Crystal record: Sb4Ga3P5As2 (R3m)

This crystal was derived from In4Ga3P5As2 (R3m; itself made from InP by substitution) by replacing In by Sb.

VASP relaxed the cell in PBEsol, with PBE PAW potentials (P, Ga_d, As, Sb), a 450 eV cutoff, Gaussian smearing of 0.1 eV. A copy was also relaxed with the machine-learned potential PET-OMAD-S.

Computing times, on virtual CPUs of a shared server
Method | k-points | One run
PBEsol (VASP) | 9×9×9 | 1.7 min on 16 CPUs
PET-OMAD-S | n/a | under 1 s on 1 CPU
One run is the wall time to compute the 14-atom cell from scratch, at fixed geometry with those k-points, plus any analysis of its bands, orbitals and charges, which differs between methods.

An atom moved by 1.2 Å as the cell relaxed, so its bonds may not be those that it was built with. The cell's proportions changed by 30% as it relaxed. A machine-learned potential finds that this structure, once disturbed, distorts and gains at least 73 meV per atom. The density of states is a broadened average over interpolated bands, and can be 20% or more from the value at the Fermi level itself. The formation energy's elemental references include orthorhombic P.

Trigonal, R3m (No. 160, hexagonal axes), with a = 3.844 Å, c = 85.905 Å
P 3a (0, 0, 0.0473), 3a (0, 0, 0.1618), 3a (0, 0, 0.8857), 3a (0, 0, 0.6109), 3a (0, 0, 0.3303)
Ga 3a (0, 0, 0.7227), 3a (0, 0, 0.4283), 3a (0, 0, 0.1339)
As 3a (0, 0, 0.7515), 3a (0, 0, 0.4570)
Sb 3a (0, 0, 0.0134), 3a (0, 0, 0.8447), 3a (0, 0, 0.5686), 3a (0, 0, 0.2938)

At 0 K, PET-OMAD-S finds a vibration that is very soft or unstable. In PBEsol it is unstable against its elements.

Property | PBEsol | PET-OMAD-S
Formation energy (eV/atom) | 0.066 | 0.059
Volume per atom (Å³) | 26.18 | 27.17
Density of states within 0.4 eV of E_F (states/eV per atom) | 0.27 | n/a

It has no band gap in PBEsol.